Relaxed structures: In4GaAl3N8

One point defect at a time was put into In4GaAl3N8: In vacancy (site 3 of 4); In vacancy (site 4 of 4). The perfect cell has 32 atoms. Its lattice was held, and the atoms relaxed.

In4GaAl3N8 (Pm), relaxed in r2SCAN:
{"group": "Pm", "cell": {"a": 7.876, "b": 3.309, "c": 7.966, "beta": 93.6}, "sites": [["Al", "1a", 0.3366, 0, 0.6593], ["Al", "1a", 0.9143, 0, 0.5731], ["Al", "1b", 0.5947, 0.5, 0.4281], ["Ga", "1a", 0.83, 0, 0.1805], ["In", "1a", 0.4277, 0, 0.092], ["In", "1b", 0.0794, 0.5, 0.9029], ["In", "1b", 0.167, 0.5, 0.3457], ["In", "1b", 0.6648, 0.5, 0.8252], ["N", "1a", 0.0025, 0, 0.3627], ["N", "1a", 0.1074, 0, 0.7321], ["N", "1a", 0.5004, 0, 0.8399], ["N", "1a", 0.6162, 0, 0.3018], ["N", "1b", 0.2655, 0.5, 0.1066], ["N", "1b", 0.3801, 0.5, 0.5365], ["N", "1b", 0.7872, 0.5, 0.5907], ["N", "1b", 0.8461, 0.5, 0.0429]]}

In4GaAl3N8 (Pm), relaxed in PBEsol:
{"group": "Pm", "cell": {"a": 7.874, "b": 3.309, "c": 7.951, "beta": 93.55}, "sites": [["Al", "1a", 0.3362, 0, 0.6592], ["Al", "1a", 0.9137, 0, 0.5736], ["Al", "1b", 0.5943, 0.5, 0.4276], ["Ga", "1a", 0.8303, 0, 0.1797], ["In", "1a", 0.4277, 0, 0.0922], ["In", "1b", 0.0797, 0.5, 0.9033], ["In", "1b", 0.167, 0.5, 0.346], ["In", "1b", 0.6652, 0.5, 0.8256], ["N", "1a", 0.0029, 0, 0.3623], ["N", "1a", 0.107, 0, 0.733], ["N", "1a", 0.501, 0, 0.8403], ["N", "1a", 0.6165, 0, 0.3011], ["N", "1b", 0.2657, 0.5, 0.1068], ["N", "1b", 0.3795, 0.5, 0.5362], ["N", "1b", 0.7867, 0.5, 0.5908], ["N", "1b", 0.8467, 0.5, 0.0424]]}

A neutral In vacancy (site 3 of 4) in In4GaAl3N8 (Pm), 32-atom cell, spin-polarized, relaxed in r2SCAN:
31
Lattice="0 -6.6187 0 7.9655 0 0.0596 -0.5532 3.3093 7.8569" pbc="T T T"
Al 3.336 -3.295 0.703
Al 3.336 -0.014 0.703
N 7.389 -4.964 1.139
N 7.516 -1.655 1.26
Ga 6.397 -3.281 1.41
Ga 6.397 -0.029 1.41
N 3.241 -4.964 1.646
N 3.16 -1.655 1.699
In 1.216 -1.655 2.585
N 5.339 -3.307 3.081
N 5.339 -0.002 3.081
Al 4.291 -4.964 3.235
Al 4.326 -1.655 3.24
N 1.012 -3.247 3.953
N 1.012 -0.062 3.953
In 6.946 -3.329 4.529
In 6.946 0.02 4.529
N 3.363 -1.655 4.922
N 3.349 1.655 4.916
Al 2.364 -3.322 5.238
Al 2.364 0.013 5.238
N 6.765 -1.655 5.826
N 6.701 1.655 5.818
In 4.79 -1.655 6.585
In 4.753 1.655 6.581
N 1.639 -3.326 7.033
N 1.639 0.017 7.033
In 0.247 1.655 7.229
In 0.31 -1.655 7.3
N 4.514 -3.31 7.873
N 4.514 0.001 7.873

A neutral In vacancy (site 3 of 4) in In4GaAl3N8 (Pm), 32-atom cell, spin-polarized, relaxed in PBEsol:
31
Lattice="0 -6.6174 0 7.9508 0 0.0623 -0.5495 3.3087 7.8548" pbc="T T T"
Al 3.323 -3.3 0.712
Al 3.323 -0.009 0.712
N 7.38 -4.963 1.14
N 7.508 -1.654 1.257
Ga 6.401 -3.29 1.407
Ga 6.401 -0.019 1.407
N 3.236 -4.963 1.647
N 3.152 -1.654 1.705
In 1.209 -1.654 2.59
N 5.338 -3.306 3.079
N 5.338 -0.002 3.079
Al 4.287 -4.963 3.23
Al 4.325 -1.654 3.241
N 1.007 -3.244 3.95
N 1.007 -0.065 3.95
In 6.936 -3.33 4.527
In 6.936 0.021 4.527
N 3.364 -1.654 4.927
N 3.341 1.654 4.916
Al 2.357 -3.317 5.241
Al 2.357 0.008 5.241
N 6.757 -1.654 5.824
N 6.689 1.654 5.818
In 4.783 -1.654 6.586
In 4.74 1.654 6.575
N 1.629 -3.324 7.035
N 1.629 0.015 7.035
In 0.247 1.654 7.229
In 0.305 -1.654 7.313
N 4.51 -3.312 7.867
N 4.51 0.003 7.867

A neutral In vacancy (site 4 of 4) in In4GaAl3N8 (Pm), 32-atom cell, spin-polarized, relaxed in r2SCAN:
31
Lattice="0 -6.6187 0 7.9655 0 0.0596 -0.5532 3.3093 7.8569" pbc="T T T"
Al 3.348 -3.309 0.724
Al 3.354 0 0.707
N 7.536 -4.958 1.248
N 7.536 -1.66 1.248
Ga 6.424 -3.309 1.379
Ga 6.462 0 1.398
N 3.114 -4.967 1.713
N 3.114 -1.652 1.713
In 1.148 -4.978 2.668
In 1.148 -1.64 2.668
N 5.217 0 2.934
N 5.333 -3.309 3.049
Al 4.304 -4.941 3.238
Al 4.304 -1.678 3.238
N 1.018 -3.309 3.935
N 1.085 0 3.958
In 6.929 -3.309 4.499
N 3.36 -1.66 4.923
N 3.36 1.66 4.923
Al 2.351 -3.309 5.248
Al 2.379 0 5.286
N 6.737 -1.676 5.807
N 6.737 1.676 5.807
In 4.791 -1.631 6.57
In 4.791 1.631 6.57
N 1.643 -3.309 7.035
N 1.658 0 7.056
In 0.28 -1.636 7.211
In 0.28 1.636 7.211
N 4.542 -3.309 7.869
N 4.514 0 7.88

A neutral In vacancy (site 4 of 4) in In4GaAl3N8 (Pm), 32-atom cell, spin-polarized, relaxed in PBEsol:
31
Lattice="0 -6.6174 0 7.9508 0 0.0623 -0.5495 3.3087 7.8548" pbc="T T T"
Al 3.338 -3.309 0.728
Al 3.348 0 0.719
N 7.527 -4.959 1.245
N 7.527 -1.659 1.245
Ga 6.423 -3.309 1.383
Ga 6.45 0 1.407
N 3.105 -4.963 1.714
N 3.105 -1.655 1.714
In 1.144 -4.983 2.671
In 1.144 -1.634 2.671
N 5.208 0 2.924
N 5.335 -3.309 3.049
Al 4.309 -4.949 3.238
Al 4.309 -1.669 3.238
N 1.011 -3.309 3.93
N 1.07 0 3.955
In 6.913 -3.309 4.517
N 3.357 -1.661 4.926
N 3.357 1.661 4.926
Al 2.35 -3.309 5.249
Al 2.371 0 5.278
N 6.726 -1.667 5.808
N 6.726 1.667 5.808
In 4.784 -1.628 6.566
In 4.784 1.628 6.566
N 1.637 -3.309 7.038
N 1.65 0 7.055
In 0.279 -1.637 7.209
In 0.279 1.637 7.209
N 4.542 -3.309 7.858
N 4.514 0 7.878
